Relaxed structures: Zr4PtAg

Films of Zr4PtAg were cut with (110) or (101) faces. Each has the bulk's composition, and bare surfaces. The in-plane lattice was held at the bulk's, and all atoms relaxed.

The (110) surface of Zr4PtAg (P4/mmm), 9.4 Å film, relaxed in r2SCAN:
24
Lattice="11.1757 0 0 0 4.7138 0 0 0 20.0218" pbc="T T F"
Zr 1.603 0 6.48
Zr 9.573 0 6.48
Pt 0 2.357 6.515
Ag 5.588 0 6.643
Zr 3.765 2.357 6.67
Zr 7.41 2.357 6.67
Pt 0 0 8.668
Zr 3.647 0 8.81
Zr 7.529 0 8.81
Zr 1.64 2.357 8.806
Zr 9.535 2.357 8.806
Ag 5.588 2.357 8.944
Ag 5.588 0 11.078
Zr 1.64 0 11.215
Zr 9.535 0 11.215
Zr 3.647 2.357 11.212
Zr 7.529 2.357 11.212
Pt 0 2.357 11.354
Zr 3.765 0 13.352
Zr 7.41 0 13.352
Ag 5.588 2.357 13.379
Pt 0 0 13.507
Zr 1.603 2.357 13.542
Zr 9.573 2.357 13.542

The (110) surface of Zr4PtAg (P4/mmm), 9.4 Å film, relaxed in PBEsol:
24
Lattice="10.9969 0 0 0 4.6785 0 0 0 20.0218" pbc="T T F"
Zr 1.557 0 6.527
Zr 9.44 0 6.527
Pt 0 2.339 6.494
Ag 5.498 0 6.654
Zr 3.697 2.339 6.682
Zr 7.3 2.339 6.682
Pt 0 0 8.835
Zr 3.595 0 8.815
Zr 7.402 0 8.815
Zr 1.622 2.339 8.794
Zr 9.375 2.339 8.794
Ag 5.498 2.339 8.957
Ag 5.498 0 11.065
Zr 1.622 0 11.228
Zr 9.375 0 11.228
Pt 0 2.339 11.187
Zr 3.595 2.339 11.207
Zr 7.402 2.339 11.207
Zr 3.697 0 13.34
Zr 7.3 0 13.34
Ag 5.498 2.339 13.367
Pt 0 0 13.528
Zr 1.557 2.339 13.494
Zr 9.44 2.339 13.494

The (101) surface of Zr4PtAg (P4/mmm), 9.5 Å film, relaxed in r2SCAN:
18
Lattice="11.6621 0 0 0 3.3331 0 0 0 21.561" pbc="T T F"
Zr 7.015 0 6.632
Zr 1.075 1.667 6.708
Ag 4.6 1.667 7.363
Pt 10.923 0 7.829
Zr 8.681 1.667 8.545
Zr 2.545 0 8.714
Zr 6.145 0 9.518
Zr 0.158 1.667 9.848
Pt 9.718 0 10.781
Ag 3.887 1.667 10.781
Zr 7.617 1.667 11.713
Zr 1.629 0 12.043
Zr 5.229 0 12.847
Zr 10.755 1.667 13.016
Pt 8.514 0 13.732
Ag 3.175 1.667 14.198
Zr 0.76 0 14.929
Zr 6.7 1.667 14.853

The (101) surface of Zr4PtAg (P4/mmm), 9.5 Å film, relaxed in PBEsol:
18
Lattice="11.4837 0 0 0 3.3082 0 0 0 21.561" pbc="T T F"
Zr 6.927 0 6.685
Zr 1.127 1.654 6.735
Ag 4.527 1.654 7.356
Pt 10.785 0 7.842
Zr 8.565 1.654 8.581
Zr 2.538 0 8.734
Zr 6.047 0 9.513
Zr 0.185 1.654 9.852
Pt 9.57 0 10.781
Ag 3.828 1.654 10.781
Zr 7.471 1.654 11.71
Zr 1.609 0 12.048
Zr 5.117 0 12.827
Zr 10.574 1.654 12.98
Pt 8.354 0 13.719
Ag 3.129 1.654 14.205
Zr 6.529 1.654 14.826
Zr 0.728 0 14.876
